Computed properties of Ta2NbW3Mo6 (Immm)

The starting structure is a calculated one from the Alexandria database (agm004650275).

Method
r2SCAN: meta-GGA DFT (our DFT code), gave the structure
HSE06: hybrid DFT (our DFT code), at the r2SCAN geometry
PBEsol: plane-wave DFT (our DFT code), relaxed for itself
PET-OMat-S: machine-learned potential, relaxed for itself

Computing times, on virtual CPUs of a shared Intel Xeon server
Method | k-points | One run
r2SCAN (our DFT code) | 7×7×7 | 2.4 min on 2 CPUs
r2SCAN (VASP) | 7×7×7 | not given
PBEsol (our DFT code) | 7×7×7 | 3.1 min on 1 CPU
r2SCAN+SOC (our DFT code) | 7×7×7 | 3.3 min on 4 CPUs
HSE06 (our DFT code) | 7×7×7 | 82 s on 16 CPUs
HSEsol (our DFT code) | 7×7×7 | 94 s on 16 CPUs
PET-OMat-S | n/a | under 1 s on 1 CPU
One run is the wall time to compute the 12-atom cell from scratch, at fixed geometry with those k-points, plus any analysis of its bands, orbitals and charges, which differs between methods.

HSE06 tends to make a metal's bands too wide and its moments too large, so a GGA is often nearer to measurement. The density of states is a broadened average over interpolated bands, and can be 20% or more from the value at the Fermi level itself.

Properties
Property | r2SCAN | HSE06 | PBEsol | PET-OMat-S
Formation energy (eV/atom) | −0.129 | n/a | −0.128 | −0.119
Volume per atom (Å³) | 16.16 | n/a | 15.87 | 16.38
Bulk modulus (GPa) | n/a | n/a | 273 | 248
Density of states within 0.4 eV of E_F (states/eV per atom) | 0.46 | 0.39 | 0.48 | n/a
Shear modulus (GPa) | n/a | n/a | 123 | 104
Debye temperature from elasticity (K) | n/a | n/a | 395 | 366
Highest phonon at Γ (cm⁻¹) | n/a | n/a | 264 | 254

It has no band gap in r2SCAN. It has none in HSE06 or HSEsol either.

Stability
At 0 K, PBEsol finds no imaginary vibration at the zone centre.

Structure
data_Ta2NbW3Mo6
_symmetry_space_group_name_H-M 'Immm'
_symmetry_Int_Tables_number 71
_cell_length_a 4.508
_cell_length_b 6.37
_cell_length_c 13.509
_cell_angle_alpha 90
_cell_angle_beta 90
_cell_angle_gamma 90
loop_
_atom_site_label
_atom_site_fract_x
_atom_site_fract_y
_atom_site_fract_z
Nb1 0 0 0
Mo1 0.5 0.2494 0
Mo2 0 0.2497 0.1665
Ta1 0 0 0.3335
W1 0 0.5 0
W2 0.5 0 0.1675